Au3Ag4In5 (Cm)

The starting structure is that of AgIn2 (I4/mcm), with 3/8 of the In replaced by Au in one ordered arrangement.

Method
The geometry is from r2SCAN (VASP, 450 eV cutoff) under symmetry constraints. Values from PBEsol (VASP) and the machine-learned potential SevenNet-0 follow a separate relaxation.

Computing times, on virtual CPUs of a shared server
Method | k-points | One run
r2SCAN (VASP) | 7×7×4 | not given
r2SCAN (GPAW) | 7×7×4 | 10 min on 8 CPUs
PBEsol (VASP) | 7×7×4 | not given
r2SCAN+rVV10 (VASP) | 7×7×4 | not given
SevenNet-0 | n/a | under 1 s on 1 CPU
One run is the wall time to compute the 12-atom cell from scratch, at fixed geometry with those k-points, plus any analysis of its bands, orbitals and charges, which differs between methods.

The density of states is a broadened average over interpolated bands, and can be 20% or more from the value at the Fermi level itself.

Structure
{"space_group": "Cm (No. 8)", "abc_angstrom": [9.569, 5.711, 9.525], "angles": [90, 110.2, 90], "sites": [["Ag", "4b", 0.0212, 0.2524, 0.0192], ["Ag", "4b", 0.4758, 0.2452, 0.487], ["In", "2a", 0.3363, 0, 0.1891], ["In", "2a", 0.6418, 0, 0.7999], ["In", "2a", 0.2772, 0, 0.6143], ["In", "2a", 0.9206, 0, 0.727], ["In", "2a", 0.6854, 0, 0.3507], ["Au", "2a", 0.8062, 0, 0.1172], ["Au", "2a", 0.2293, 0, 0.8814], ["Au", "2a", 0.1092, 0, 0.3081]]}

Stability
At 0 K, SevenNet-0 finds almost no stiffness against one strain.

Properties
Property | Method and value
Formation energy (eV/atom) | r2SCAN gives −0.095, PBEsol gives −0.087, SevenNet-0 gives −0.089
Volume per atom (Å³) | r2SCAN gives 20.36, PBEsol gives 19.65, SevenNet-0 gives 21.05
Density of states within 0.4 eV of E_F (states/eV per atom) | r2SCAN gives 0.28, PBEsol gives 0.28

It has no band gap in r2SCAN.